Relaxed structures: LuTaO4

Hydrostatic pressure was applied to LuTaO4. The atoms and the lattice relaxed at each pressure.

LuTaO4 (P-4m2), at 3 GPa, relaxed in PBE (VASP):
{"group": "P-4m2", "cell": {"a": 3.55, "c": 5.28}, "sites": [["Lu", "1c", 0.5, 0.5, 0.5], ["O", "2g", 0, 0.5, 0.1814], ["O", "2g", 0, 0.5, 0.7239], ["Ta", "1a", 0, 0, 0]]}

LuTaO4 (P-4m2), at 6 GPa, relaxed in PBE (VASP):
{"group": "P-4m2", "cell": {"a": 3.536, "c": 5.24}, "sites": [["Lu", "1c", 0.5, 0.5, 0.5], ["O", "2g", 0, 0.5, 0.185], ["O", "2g", 0, 0.5, 0.7262], ["Ta", "1a", 0, 0, 0]]}

LuTaO4 (P-4m2), at 9 GPa, relaxed in PBE (VASP):
{"group": "P-4m2", "cell": {"a": 3.524, "c": 5.203}, "sites": [["Lu", "1c", 0.5, 0.5, 0.5], ["O", "2g", 0, 0.5, 0.1885], ["O", "2g", 0, 0.5, 0.7285], ["Ta", "1a", 0, 0, 0]]}
